Relaxed structures: Al4CO4

In Al4CO4, one Al atom in 24 (site 1 of 3) was replaced by Mo, Ag or Pt. All runs used one cell of 54 atoms, in which the atoms and the lattice relaxed.

Al4CO4 (Cmc21), relaxed in PBEsol:
{"group": "Cmc2_1", "cell": {"a": 5.76, "b": 8.551, "c": 9.12}, "sites": [["Al", "4a", 0, 0.0618, 0.5012], ["Al", "4a", 0, 0.398, 0.5806], ["Al", "8b", 0.229, 0.336, 0.2911], ["C", "4a", 0, 0.1949, 0.6756], ["O", "4a", 0, 0.1954, 0.3458], ["O", "4a", 0, 0.4419, 0.2013], ["O", "8b", 0.2446, 0.0654, 0.9671]]}

Mo substituting for Al (site 1 of 3) in Al4CO4 (Cmc21), 1 in 24, spin-polarized, relaxed in PBEsol:
54
Lattice="0 -8.6324 -0.0113 0 -0.012 -9.1032 8.6683 4.3162 0.0057" pbc="T T T"
Al 0.005 -3.453 -8.355
Al 5.774 -3.453 -8.355
Al 2.889 0.856 -8.405
C 2.889 -6.04 -7.549
C 0.003 -1.695 -7.515
C 5.776 -1.695 -7.515
O 0.015 -4.833 -7.266
O 5.764 -4.833 -7.266
O 2.889 -0.512 -7.304
Al 1.316 -5.815 -6.486
Al 4.463 -5.815 -6.486
Al 1.552 -1.377 -6.459
Al 4.227 -1.377 -6.459
Al 7.343 -1.42 -6.462
Al 7.104 2.896 -6.456
O 8.617 -2.679 -6.019
O 5.831 1.638 -6.013
O 2.889 -2.516 -5.886
O 7.253 -4.899 -4.855
O 1.41 -0.492 -4.879
O 4.369 -0.492 -4.879
O 1.47 -5.105 -4.845
O 4.309 -5.105 -4.845
O 7.194 -0.583 -4.849
Al 8.636 -3.769 -4.563
Al 5.811 0.547 -4.557
Mo 2.889 -3.744 -4.303
Al 2.889 -0.774 -3.869
Al 5.788 -5.221 -3.806
Al 8.659 -0.905 -3.8
C 8.647 -2.649 -2.956
C 5.8 1.667 -2.951
C 2.889 -2.437 -2.818
O 2.889 0.567 -2.755
O 5.782 -3.819 -2.728
O 8.665 0.497 -2.723
Al 1.561 -7.196 -1.934
Al 1.289 -2.888 -1.887
Al 4.489 -2.888 -1.887
Al 7.107 -2.921 -1.893
Al 4.218 1.436 -1.923
Al 7.34 1.395 -1.887
O 2.889 -5.973 -1.455
O 5.806 -1.702 -1.4
O 8.641 2.614 -1.394
O 1.475 -3.761 -0.307
O 4.304 -3.761 -0.307
O 7.25 -3.765 -0.29
O 1.411 0.561 -0.332
O 4.368 0.561 -0.332
O 7.197 0.551 -0.285
Al 2.889 -4.856 -0.01
Al 0 -0.536 0
Al 5.779 -0.536 0

Ag substituting for Al (site 1 of 3) in Al4CO4 (Cmc21), 1 in 24, relaxed in PBEsol:
54
Lattice="0 -8.6866 0.0056 0 0.0063 -9.0814 8.7074 4.3433 -0.0028" pbc="T T T"
Al 2.902 -4.893 -9.069
Al 5.811 -0.528 -9.077
Al 8.702 3.815 -9.08
Al 2.902 0.899 -8.41
Al 0.014 -3.464 -8.306
Al 5.791 -3.464 -8.306
C 2.902 -6.065 -7.502
C 0.018 -1.688 -7.496
C 5.787 -1.688 -7.496
O 2.902 -0.477 -7.315
O 0.009 -4.865 -7.247
O 5.796 -4.865 -7.247
Al 7.366 -1.417 -6.45
Al 7.146 2.927 -6.453
Al 1.298 -5.867 -6.442
Al 4.507 -5.867 -6.442
Al 1.552 -1.296 -6.441
Al 4.253 -1.296 -6.441
O 8.595 -2.722 -6.059
O 5.917 1.621 -6.062
O 2.902 -2.324 -5.746
O 1.399 -0.394 -4.881
O 4.406 -0.394 -4.881
O 1.369 -5.231 -4.81
O 4.436 -5.231 -4.81
O 7.314 -4.946 -4.822
O 7.198 -0.602 -4.824
Al 8.645 -3.753 -4.562
Al 5.867 0.591 -4.564
Ag 2.902 -3.801 -4.32
Al 2.902 -0.742 -3.946
Al 5.854 -5.274 -3.778
Al 8.659 -0.93 -3.781
C 8.656 -2.675 -2.924
C 5.856 1.668 -2.927
C 2.902 -2.364 -2.824
O 0.038 -3.845 -2.717
O 5.767 -3.845 -2.717
O 2.902 0.544 -2.741
Al 1.563 -7.253 -1.931
Al 7.119 -2.958 -1.873
Al 1.282 -2.898 -1.857
Al 4.523 -2.898 -1.857
Al 4.242 1.434 -1.936
Al 7.394 1.386 -1.876
O 2.902 -6.037 -1.424
O 5.827 -1.717 -1.389
O 8.685 2.626 -1.392
O 1.498 -3.775 -0.29
O 4.307 -3.775 -0.29
O 7.265 -3.804 -0.276
O 7.247 0.54 -0.279
O 1.41 0.559 -0.341
O 4.395 0.559 -0.341

Pt substituting for Al (site 1 of 3) in Al4CO4 (Cmc21), 1 in 24, spin-polarized, relaxed in PBEsol:
54
Lattice="0 -8.6828 0.0592 0 0.0634 -9.1451 8.6319 4.3414 -0.0296" pbc="T T T"
Al 2.877 -4.838 -9.069
Al 2.877 0.956 -8.475
Al 5.759 -3.397 -8.354
Al 8.628 0.944 -8.383
C 5.768 -1.622 -7.566
C 8.619 2.719 -7.596
C 2.877 -6.002 -7.521
O 2.877 -0.392 -7.366
O 0.029 -4.76 -7.24
O 5.725 -4.76 -7.24
Al 1.583 -1.364 -6.535
Al 4.172 -1.364 -6.535
Al 7.32 -1.346 -6.496
Al 7.067 2.996 -6.525
Al 1.343 -5.716 -6.442
Al 4.412 -5.716 -6.442
O 8.605 -2.57 -5.992
O 2.877 -2.491 -6.044
O 5.782 1.771 -6.021
O 7.218 -4.859 -4.851
O 1.382 -0.453 -4.947
O 4.373 -0.453 -4.947
O 7.169 -0.518 -4.881
O 1.489 -5.068 -4.773
O 4.265 -5.068 -4.773
Al 8.603 -3.731 -4.582
Al 5.784 0.61 -4.612
Al 2.877 -0.676 -3.994
Al 5.784 -5.251 -3.785
Pt 2.877 -3.92 -3.836
Al 8.602 -0.909 -3.815
C 8.606 -2.642 -2.951
C 5.78 1.699 -2.981
C 2.877 -2.321 -2.902
O 2.877 0.629 -2.832
O 5.78 -3.872 -2.685
O 8.607 0.469 -2.715
Al 1.553 -7.233 -1.885
Al 1.275 -2.99 -1.85
Al 4.479 -2.99 -1.85
Al 7.084 -2.937 -1.871
Al 4.201 1.45 -1.944
Al 7.302 1.404 -1.901
O 0.017 -1.737 -1.412
O 5.738 -1.737 -1.412
O 2.877 -6.073 -1.306
O 1.4 0.55 -0.368
O 4.354 0.55 -0.368
O 1.48 -3.792 -0.264
O 4.275 -3.792 -0.264
O 7.218 -3.8 -0.274
O 7.168 0.541 -0.304
Al 0.009 -0.552 -0.012
Al 5.746 -0.552 -0.012
